Relaxed structures: MgCdZn2S4

Biaxial strain was applied to MgCdZn2S4 in the (001) plane. Positive strain is tensile. Indices refer to the conventional cell of the ordered crystal (Pm). The atoms and the rest of the lattice relaxed, so that the only stress is the imposed one.

MgCdZn2S4 (Pm), -1.5% biaxial strain in the (001) plane, relaxed in PBE (VASP):
{"group": "Pm", "cell": {"a": 5.529, "b": 3.908, "c": 8.095, "beta": 90.03}, "sites": [["Cd", "1a", 0.9933, 0, 0.0057], ["Mg", "1b", 0.4975, 0.5, 0.7406], ["S", "1a", 0.7353, 0, 0.2658], ["S", "1a", 0.7577, 0, 0.7349], ["S", "1b", 0.2383, 0.5, 0.4922], ["S", "1b", 0.2851, 0.5, 0.0067], ["Zn", "1a", 0.9973, 0, 0.4949], ["Zn", "1b", 0.4955, 0.5, 0.2592]]}

MgCdZn2S4 (Pm), +1.5% biaxial strain in the (001) plane, relaxed in PBE (VASP):
{"group": "Pm", "cell": {"a": 5.697, "b": 4.027, "c": 7.899, "beta": 90.01}, "sites": [["Cd", "1a", 0.002, 0, 0.0062], ["Mg", "1b", 0.5045, 0.5, 0.7395], ["S", "1a", 0.7306, 0, 0.2652], ["S", "1a", 0.7533, 0, 0.7358], ["S", "1b", 0.2332, 0.5, 0.4929], ["S", "1b", 0.2791, 0.5, 0.006], ["Zn", "1a", 0.9992, 0, 0.4948], ["Zn", "1b", 0.498, 0.5, 0.2597]]}

MgCdZn2S4 (Pm), +3% biaxial strain in the (001) plane, relaxed in PBE (VASP):
{"group": "Pm", "cell": {"a": 5.781, "b": 4.087, "c": 7.815, "beta": 90.01}, "sites": [["Cd", "1a", 0.0058, 0, 0.9936], ["Mg", "1b", 0.5074, 0.5, 0.2609], ["S", "1a", 0.729, 0, 0.7353], ["S", "1a", 0.7517, 0, 0.2636], ["S", "1b", 0.2316, 0.5, 0.5067], ["S", "1b", 0.2767, 0.5, 0.9945], ["Zn", "1a", 0.9993, 0, 0.5052], ["Zn", "1b", 0.4985, 0.5, 0.7402]]}

MgCdZn2S4 (Pm), +3% biaxial strain in the (001) plane, other dimensions held, relaxed in PBE (VASP):
{"group": "Pm", "cell": {"a": 5.781, "b": 4.087, "c": 7.993, "beta": 90.03}, "sites": [["Cd", "1a", 0.0033, 0, 0.0065], ["Mg", "1b", 0.5056, 0.5, 0.7398], ["S", "1a", 0.731, 0, 0.2647], ["S", "1a", 0.7539, 0, 0.7362], ["S", "1b", 0.2338, 0.5, 0.493], ["S", "1b", 0.2783, 0.5, 0.0059], ["Zn", "1a", 0.9976, 0, 0.4947], ["Zn", "1b", 0.4966, 0.5, 0.2593]]}
